Relaxed structures: Ca2CuO3

The amount of Y in Ca2CuO3 was varied, by putting it in place of one Ca atom in cells of 30 and 12 atoms. In each cell the atoms and the lattice relaxed.

Ca2CuO3 (Immm), relaxed in LDA (CP2K):
{"group": "Immm", "cell": {"a": 3.206, "b": 3.746, "c": 11.943}, "sites": [["Ca", "4i", 0, 0, 0.351], ["Cu", "2a", 0, 0, 0], ["O", "2d", 0, 0.5, 0], ["O", "4i", 0, 0, 0.1608]]}

Y substituting for Ca in Ca2CuO3 (Immm), 10% Y, relaxed in r2SCAN (our DFT code):
30
Lattice="6.468 -3.7846 0 4.8538 1.8972 6.0901 -4.8538 -1.8972 6.0901" pbc="T T T"
Cu 0 0 0.015
Ca 1.621 -1.903 1.796
Ca 4.847 -1.882 1.796
O 0 0 2.047
O 8.025 -1.963 4.113
O 4.906 -1.949 4.118
O -1.557 -1.822 4.113
O 1.562 -1.836 4.118
Ca 3.202 -3.792 4.272
Y 0 0 4.281
Ca 3.266 0.007 4.272
O 1.633 -3.789 6.093
O 4.91 -3.784 6.063
Cu -1.601 -1.898 6.093
Cu 1.605 -1.897 6.105
Cu 4.863 -1.888 6.105
Cu 8.069 -1.887 6.093
O 1.558 0 6.063
O 4.835 0.004 6.093
Ca 3.245 -3.775 7.889
Ca 0 0 7.92
Ca 3.223 -0.01 7.889
O -1.616 -1.902 8.06
O 1.628 -1.881 8.071
O 4.84 -1.904 8.071
O 8.084 -1.882 8.06
O 0 0 10.213
Ca 1.614 -1.886 10.367
Ca 4.854 -1.898 10.367
O 3.234 -1.892 12.144

Y substituting for Ca in Ca2CuO3 (Immm), 10% Y, relaxed in PBEsol (our DFT code):
30
Lattice="6.4371 -3.7779 0 4.8308 1.894 6.0362 -4.8308 -1.894 6.0362" pbc="T T T"
Cu 0 0 0.017
Ca 1.613 -1.899 1.778
Ca 4.824 -1.879 1.778
O 0 0 2.026
O 7.985 -1.961 4.074
O 4.884 -1.947 4.08
O -1.548 -1.817 4.074
O 1.553 -1.831 4.08
Ca 3.189 -3.786 4.237
Y 0 0 4.246
Ca 3.248 0.009 4.237
O 1.624 -3.782 6.039
O 4.886 -3.778 6.009
Cu -1.589 -1.895 6.039
Cu 1.594 -1.893 6.05
Cu 4.843 -1.885 6.05
Cu 8.027 -1.883 6.039
O 1.552 0 6.009
O 4.813 0.004 6.039
Ca 3.23 -3.767 7.818
Ca 0 0 7.849
Ca 3.207 -0.011 7.818
O -1.607 -1.899 7.992
O 1.62 -1.877 8.002
O 4.817 -1.901 8.002
O 8.044 -1.879 7.992
O 0 0 10.124
Ca 1.605 -1.885 10.277
Ca 4.832 -1.893 10.277
O 3.219 -1.889 12.036

Y substituting for Ca in Ca2CuO3 (Immm), 10% Y, relaxed in HSEsol (our DFT code):
30
Lattice="6.4013 -3.7599 0 4.8042 1.8855 6.0331 -4.8042 -1.8855 6.0331" pbc="T T T"
Cu 0 0 0.016
Ca 1.604 -1.887 1.779
Ca 4.797 -1.872 1.779
O 0 0 2.034
O 7.939 -1.955 4.078
O 4.857 -1.941 4.086
O -1.538 -1.805 4.078
O 1.544 -1.819 4.086
Ca 3.168 -3.772 4.23
Y 0 0 4.24
Ca 3.234 0.012 4.23
O 1.617 -3.76 6.036
O 4.859 -3.758 6.008
Cu -1.582 -1.885 6.035
Cu 1.587 -1.883 6.047
Cu 4.814 -1.877 6.047
Cu 7.984 -1.875 6.035
O 1.542 -0.002 6.008
O 4.784 0 6.036
Ca 3.21 -3.753 7.817
Ca 0 0 7.846
Ca 3.191 -0.007 7.817
O -1.599 -1.89 7.981
O 1.612 -1.867 7.99
O 4.789 -1.893 7.99
O 8 -1.87 7.981
O 0 0 10.113
Ca 1.595 -1.873 10.269
Ca 4.806 -1.887 10.269
O 3.201 -1.88 12.029

Y substituting for Ca in Ca2CuO3 (Immm), 10% Y, relaxed in HSE06 (our DFT code):
30
Lattice="6.4812 -3.7942 0 4.8649 1.9039 6.0965 -4.8649 -1.9039 6.0965" pbc="T T T"
Cu 0 0 0.015
Ca 1.624 -1.903 1.8
Ca 4.857 -1.892 1.8
O 0 0 2.065
O 4.921 -1.963 4.128
O 8.034 -1.979 4.12
O -1.552 -1.815 4.12
O 1.56 -1.831 4.128
Ca 3.21 -3.81 4.272
Y 0 0 4.283
Ca 3.272 0.016 4.272
O 1.641 -3.793 6.099
O 4.927 -3.792 6.072
Cu -1.601 -1.902 6.097
Cu 1.608 -1.899 6.111
Cu 4.873 -1.895 6.111
Cu 8.082 -1.892 6.097
O 1.555 -0.002 6.072
O 4.84 -0.001 6.099
Ca 3.249 -3.788 7.902
Ca 0 0 7.929
Ca 3.233 -0.006 7.902
O -1.618 -1.911 8.066
O 1.634 -1.883 8.077
O 4.847 -1.911 8.077
O 8.099 -1.883 8.066
O 0 0 10.213
Ca 1.612 -1.894 10.375
Ca 4.869 -1.901 10.375
O 3.241 -1.897 12.149

Y substituting for Ca in Ca2CuO3 (Immm), 10% Y, relaxed in LDA (CP2K):
30
Lattice="6.3812 -3.7451 0 4.7884 1.8768 6.0047 -4.7884 -1.8768 6.0047" pbc="T T T"
Cu 0 0 0.02
Ca 1.599 -1.882 1.77
Ca 4.783 -1.864 1.77
O 0 0 2.024
O 7.914 -1.943 4.048
O -1.533 -1.802 4.048
O 4.842 -1.932 4.055
O 1.539 -1.813 4.055
Ca 3.163 -3.751 4.215
Y 0 0 4.223
Ca 3.218 0.006 4.215
O 1.609 -3.749 6.008
O 4.846 -3.745 5.973
Cu -1.575 -1.878 6.007
Cu 1.578 -1.877 6.017
Cu 4.803 -1.868 6.017
Cu 7.956 -1.867 6.007
O 1.536 0 5.973
O 4.772 0.004 6.008
Ca 3.202 -3.736 7.777
Ca 0 0 7.809
Ca 3.179 -0.009 7.777
O -1.594 -1.88 7.954
O 1.604 -1.86 7.963
O 4.777 -1.885 7.963
O 7.976 -1.865 7.954
O 0 0 10.069
Ca 1.592 -1.866 10.223
Ca 4.789 -1.879 10.223
O 3.191 -1.873 11.977

Y substituting for Ca in Ca2CuO3 (Immm), 25% Y, relaxed in r2SCAN (our DFT code):
12
Lattice="-3.2132 -3.709 0 -3.2122 3.7082 0 1.6061 -1.8541 -6.2981" pbc="T T T"
Cu -1.607 -1.854 -6.255
Cu -1.606 1.854 -6.275
Ca -3.213 0 -4.431
Ca 0 0 -4.428
O -1.607 -1.854 -4.221
O -1.606 1.854 -4.075
O -3.213 0 -2.094
O 0 0 -2.116
Ca -1.607 -1.854 -1.91
Y -1.606 1.854 -1.865
O -3.283 -1.866 -0.06
O -3.142 1.865 -0.06

Y substituting for Ca in Ca2CuO3 (Immm), 25% Y, relaxed in PBEsol (our DFT code):
12
Lattice="-3.1961 -3.7066 0 -3.1953 3.706 0 1.5977 -1.853 -6.2268" pbc="T T T"
Cu -1.598 -1.853 -6.189
Cu -1.598 1.853 -6.201
Ca -3.196 0 -4.384
Ca 0 0 -4.38
O -1.598 -1.853 -4.171
O -1.598 1.853 -4.036
O -3.196 0 -2.069
O 0 0 -2.088
Ca -1.598 -1.853 -1.884
Y -1.598 1.853 -1.836
O -3.264 -1.865 -0.061
O -3.127 1.865 -0.061

Y substituting for Ca in Ca2CuO3 (Immm), 25% Y, relaxed in HSEsol (our DFT code):
12
Lattice="-3.1784 -3.6636 0 -3.1763 3.6618 0 1.5881 -1.8309 -6.2834" pbc="T T T"
Cu -1.588 1.831 -6.264
Cu -1.589 -1.832 -6.241
Ca -3.177 -0.001 -4.411
Ca 0 0 -4.414
O -1.589 -1.832 -4.209
O -1.588 1.831 -4.052
O -3.177 -0.001 -2.091
O 0 0 -2.119
Ca -1.589 -1.832 -1.913
Y -1.588 1.831 -1.864
O -3.252 -1.84 -0.061
O -3.102 1.838 -0.061

Y substituting for Ca in Ca2CuO3 (Immm), 25% Y, relaxed in HSE06 (our DFT code):
12
Lattice="-3.2159 -3.6805 0 -3.2146 3.6795 0 1.6073 -1.8397 -6.3878" pbc="T T T"
Cu -1.607 1.84 -6.377
Cu -1.608 -1.84 -6.34
Ca -3.215 -0.001 -4.47
Ca 0 0 -4.481
O -1.608 -1.84 -4.279
O -1.607 1.84 -4.096
O 0 0 -2.164
O -3.215 -0.001 -2.13
Ca -1.608 -1.84 -1.953
Y -1.607 1.84 -1.901
O -3.299 -1.848 -0.068
O -3.131 1.847 -0.068

Y substituting for Ca in Ca2CuO3 (Immm), 25% Y, relaxed in LDA (CP2K):
12
Lattice="-3.1665 -3.6905 0 -3.1656 3.6897 0 1.5828 -1.8448 -6.1552" pbc="T T T"
Cu -1.583 -1.845 -6.123
Cu -1.583 1.845 -6.125
Ca -3.166 0 -4.341
Ca 0 0 -4.33
O -1.583 -1.845 -4.122
O -1.583 1.845 -3.994
O 0 0 -2.056
O -3.166 0 -2.046
Ca -1.583 -1.845 -1.858
Y -1.583 1.845 -1.813
O -3.236 -1.856 -0.061
O -3.097 1.855 -0.061
